Relaxed structures: GeTaCSn

Hydrostatic pressure was applied to GeTaCSn. The atoms and the lattice relaxed at each pressure.

GeTaCSn (Pmm2), unstable to distortion according to a learned potential, relaxed in PBE (VASP):
{"group": "Pmm2", "cell": {"a": 3.33, "b": 3.751, "c": 6.416}, "sites": [["C", "1a", 0, 0, 0.9713], ["Ge", "1d", 0.5, 0.5, 0.5047], ["Sn", "1c", 0.5, 0, 0.1921], ["Ta", "1b", 0, 0.5, 0.8319]]}

GeTaCSn (Pmm2), at 5 GPa, relaxed in PBE (VASP):
{"group": "Pmm2", "cell": {"a": 3.228, "b": 3.711, "c": 6.36}, "sites": [["C", "1a", 0, 0, 0.9716], ["Ge", "1d", 0.5, 0.5, 0.5009], ["Sn", "1c", 0.5, 0, 0.1971], ["Ta", "1b", 0, 0.5, 0.8304]]}

GeTaCSn (Pmm2), at 10 GPa, relaxed in PBE (VASP):
{"group": "Pmm2", "cell": {"a": 3.151, "b": 3.659, "c": 6.342}, "sites": [["C", "1a", 0, 0, 0.9724], ["Ge", "1d", 0.5, 0.5, 0.499], ["Sn", "1c", 0.5, 0, 0.2001], ["Ta", "1b", 0, 0.5, 0.8285]]}

GeTaCSn (Pmm2), at 15 GPa, relaxed in PBE (VASP):
{"group": "Pmm2", "cell": {"a": 3.076, "b": 3.449, "c": 6.589}, "sites": [["C", "1a", 0, 0, 0.9804], ["Ge", "1d", 0.5, 0.5, 0.5002], ["Sn", "1c", 0.5, 0, 0.2002], ["Ta", "1b", 0, 0.5, 0.8192]]}

GeTaCSn (Pmm2), at 20 GPa, relaxed in PBE (VASP):
{"group": "Pmm2", "cell": {"a": 3.028, "b": 3.375, "c": 6.616}, "sites": [["C", "1a", 0, 0, 0.9823], ["Ge", "1d", 0.5, 0.5, 0.4999], ["Sn", "1c", 0.5, 0, 0.2015], ["Ta", "1b", 0, 0.5, 0.8163]]}
